Tetragonal In4SbSe3 from first principles

The starting structure is a calculated one from the Alexandria database (agm002185371).

We optimised the atoms and lattice with plane-wave r2SCAN in our DFT code, keeping the symmetry. For comparison we relaxed it with PBEsol (our DFT code) and the machine-learned potential PET-MAD-S 1.6.

Computing times, on virtual CPUs of a shared AMD EPYC server
Method | k-points | One run
r2SCAN (our DFT code) | 8×8×8 | 72 s on 1 CPU
r2SCAN (VASP) | 8×8×8 | not given
PBEsol (our DFT code) | 8×8×8 | 58 s on 1 CPU
r2SCAN-L (VASP) | 8×8×8 | not given
r2SCAN+D3(BJ) (our DFT code) | 8×8×8 | 48 s on 1 CPU
HSE06 (our DFT code) | 8×8×8 | 53 s on 16 CPUs
PET-MAD-S 1.6 | n/a | under 1 s on 1 CPU
One run is the wall time to compute the 8-atom cell from scratch, at fixed geometry with those k-points, plus any analysis of its bands, orbitals and charges, which differs between methods.

The density of states is a broadened average over interpolated bands, and can be 20% or more from the value at the Fermi level itself.

The crystal is tetragonal (I4/mmm). Its primitive cell in POSCAR format:
In4SbSe3
1.0
-2.9672 2.9672 5.8634
2.9672 -2.9672 5.8634
2.9672 2.9672 -5.8634
Se In Sb
3 4 1
Direct
0.5 0.5 0
0.75 0.25 0.5
0.25 0.75 0.5
0.5 0 0.5
0 0.5 0.5
0.2541 0.2541 0
0.7459 0.7459 0
0 0 0

Property | Method and value
Formation energy (eV/atom) | r2SCAN gives −0.470, PBEsol gives −0.363, PET-MAD-S 1.6 gives −0.468
Volume per atom (Å³) | r2SCAN gives 25.81, PBEsol gives 25.13, PET-MAD-S 1.6 gives 25.81
Bulk modulus (GPa) | PBEsol gives 59, PET-MAD-S 1.6 gives 56
Density of states at E_F (states/eV per atom) | r2SCAN gives 0.35, PBEsol gives 0.35
Shear modulus (GPa) | PBEsol gives 26, PET-MAD-S 1.6 gives 28
Debye temperature from elasticity (K) | PBEsol gives 224, PET-MAD-S 1.6 gives 231
Highest phonon at Γ (cm⁻¹) | PBEsol gives 159, PET-MAD-S 1.6 gives 163

It has no band gap in r2SCAN, and the states at the Fermi level are mainly In s and Se p. It has none in HSE06 either.

At 0 K, PBEsol finds no imaginary vibration at the zone centre.